Relaxed structures: HgSbS3

Sheets with different numbers of (001) layers were taken from layered HgSbS3, stacked as in the bulk. Indices refer to the conventional cell of the ordered crystal (P-1). Each sheet stands free in vacuum, and its atoms and in-plane lattice relaxed.

A sheet of HgSbS3 (P-1), 1 layer, relaxed in PBE+D3(BJ) (VASP):
10
Lattice="6.4953 0.0066 0 -3.1123 5.678 0 0 0 17.9004" pbc="T T F"
S 4.09 4.098 6.351
S 1.081 5.497 7.162
S 1.191 2.297 7.514
Sb 1.877 0.019 7.601
Hg 4.994 2.124 7.682
Hg 1.507 2.802 10.219
Sb -1.872 4.901 10.3
S -1.186 2.623 10.386
S 2.307 5.107 10.738
S 2.41 0.829 11.549

A sheet of HgSbS3 (P-1), 2 layers, relaxed in PBE+D3(BJ) (VASP):
20
Lattice="6.5014 0.0087 0 -3.1132 5.669 0 0 0 24.824" pbc="T T F"
S 4.124 4.105 6.338
S 1.121 5.485 7.149
S 1.232 2.302 7.5
Sb 1.918 0.027 7.588
Hg 5.062 2.12 7.616
Hg 1.533 2.855 10.259
Sb -1.801 4.894 10.285
S -1.13 2.615 10.36
S 2.382 5.173 10.68
S 2.596 0.839 11.42
S 0.53 3.318 13.404
S -2.369 4.652 14.144
S 4.257 1.542 14.464
Sb 1.815 4.932 14.539
Hg 1.593 1.302 14.565
Hg 4.566 2.046 17.208
Sb 1.208 4.13 17.236
S 1.894 1.855 17.324
S -1.108 4.34 17.675
S 5.504 0.061 18.486
